Relaxed structures: Sn4H8N2S2

In Sn4H8N2S2, every Sn atom was replaced by Si, Ge or Pb. Each began in the structure of Sn4H8N2S2, and the atoms and the lattice relaxed within its symmetry.

Ge4H8N2S2 (C2/c), relaxed in rVV10:
{"group": "C2/c", "cell": {"a": 13.76, "b": 5.322, "c": 12.741, "beta": 100.42}, "sites": [["Ge", "8f", 0.0949, 0.1039, 0.908], ["Ge", "8f", 0.1135, 0.4067, 0.6891], ["H", "8f", 0.0699, 0.1996, 0.0145], ["H", "8f", 0.0711, 0.3231, 0.1852], ["H", "8f", 0.1289, 0.1728, 0.4104], ["H", "8f", 0.1641, 0.3346, 0.5951], ["N", "8f", 0.0167, 0.1517, 0.699], ["S", "8f", 0.2115, 0.3497, 0.8509]]}

Ge4H8N2S2 (C2/c), relaxed in r2SCAN+rVV10+SOC:
{"group": "C2/c", "cell": {"a": 13.494, "b": 5.443, "c": 12.547, "beta": 99.29}, "sites": [["Ge", "8f", 0.0944, 0.1066, 0.9053], ["Ge", "8f", 0.1134, 0.4037, 0.6885], ["H", "8f", 0.0694, 0.3374, 0.1868], ["H", "8f", 0.071, 0.1932, 0.0142], ["H", "8f", 0.1279, 0.1607, 0.4036], ["H", "8f", 0.1648, 0.3419, 0.5925], ["N", "8f", 0.0171, 0.1589, 0.6981], ["S", "8f", 0.2113, 0.3461, 0.8479]]}

Pb4H8N2S2 (C2/c), relaxed in r2SCAN+rVV10:
{"group": "C2/c", "cell": {"a": 13.243, "b": 5.804, "c": 13.436, "beta": 92.3}, "sites": [["H", "8f", 0.0475, 0.2027, 0.0073], ["H", "8f", 0.0765, 0.0245, 0.1968], ["H", "8f", 0.1731, 0.2947, 0.5732], ["H", "8f", 0.2102, 0.4809, 0.3808], ["N", "8f", 0.0189, 0.0926, 0.7001], ["Pb", "8f", 0.0895, 0.4557, 0.6597], ["Pb", "8f", 0.1076, 0.0226, 0.4182], ["S", "8f", 0.2214, 0.3341, 0.8211]]}

Pb4H8N2S2 (C2/c), relaxed in rVV10:
{"group": "C2/c", "cell": {"a": 13.153, "b": 5.828, "c": 13.677, "beta": 94.16}, "sites": [["H", "8f", 0.0423, 0.2216, 0.0049], ["H", "8f", 0.0761, 0.0289, 0.1969], ["H", "8f", 0.1719, 0.301, 0.5715], ["H", "8f", 0.2231, 0.4637, 0.3777], ["N", "8f", 0.0171, 0.087, 0.7005], ["Pb", "8f", 0.0829, 0.4593, 0.6544], ["Pb", "8f", 0.1152, 0.0081, 0.4239], ["S", "8f", 0.2267, 0.3445, 0.821]]}

Pb4H8N2S2 (C2/c), relaxed in r2SCAN+rVV10+SOC:
{"group": "C2/c", "cell": {"a": 13.427, "b": 5.791, "c": 13.345, "beta": 91.89}, "sites": [["H", "8f", 0.0517, 0.1997, 0.0084], ["H", "8f", 0.0738, 0.0221, 0.195], ["H", "8f", 0.1722, 0.2981, 0.5739], ["H", "8f", 0.202, 0.4807, 0.3829], ["N", "8f", 0.0181, 0.0982, 0.6997], ["Pb", "8f", 0.0917, 0.4592, 0.6611], ["Pb", "8f", 0.1076, 0.0182, 0.417], ["S", "8f", 0.2198, 0.3375, 0.8226]]}

Pb4H8N2S2 (C2/c), held on the lattice of Sn4H8N2S2, relaxed in r2SCAN+rVV10:
{"group": "C2/c", "cell": {"a": 14.282, "b": 5.539, "c": 13.358, "beta": 98.98}, "sites": [["H", "8f", 0.0513, 0.217, 0.0131], ["H", "8f", 0.0668, 0.0102, 0.2005], ["H", "8f", 0.1575, 0.3063, 0.5862], ["H", "8f", 0.2063, 0.4637, 0.3983], ["N", "8f", 0.0149, 0.1177, 0.7007], ["Pb", "8f", 0.092, 0.4862, 0.6717], ["Pb", "8f", 0.108, 0.0067, 0.429], ["S", "8f", 0.2193, 0.3392, 0.8427]]}

Pb4H8N2S2 (C2/c), held on the lattice of Sn4H8N2S2, relaxed in rVV10:
{"group": "C2/c", "cell": {"a": 14.482, "b": 5.41, "c": 13.576, "beta": 100.21}, "sites": [["H", "8f", 0.0485, 0.2263, 0.0145], ["H", "8f", 0.0653, 0.0115, 0.2009], ["H", "8f", 0.1542, 0.3097, 0.584], ["H", "8f", 0.2126, 0.4399, 0.3952], ["N", "8f", 0.0136, 0.1198, 0.7009], ["Pb", "8f", 0.0921, 0.4999, 0.6707], ["Pb", "8f", 0.1108, 0.0033, 0.4341], ["S", "8f", 0.2225, 0.3472, 0.8448]]}

Pb4H8N2S2 (C2/c), held on the lattice of Sn4H8N2S2, relaxed in r2SCAN+rVV10+SOC:
{"group": "C2/c", "cell": {"a": 14.269, "b": 5.548, "c": 13.349, "beta": 98.9}, "sites": [["H", "8f", 0.0547, 0.2182, 0.0117], ["H", "8f", 0.0654, 0.0135, 0.1994], ["H", "8f", 0.1577, 0.3055, 0.5879], ["H", "8f", 0.2011, 0.4621, 0.3978], ["N", "8f", 0.0145, 0.1164, 0.7006], ["Pb", "8f", 0.0916, 0.4829, 0.6714], ["Pb", "8f", 0.1095, 0.0026, 0.4284], ["S", "8f", 0.2186, 0.3432, 0.8429]]}
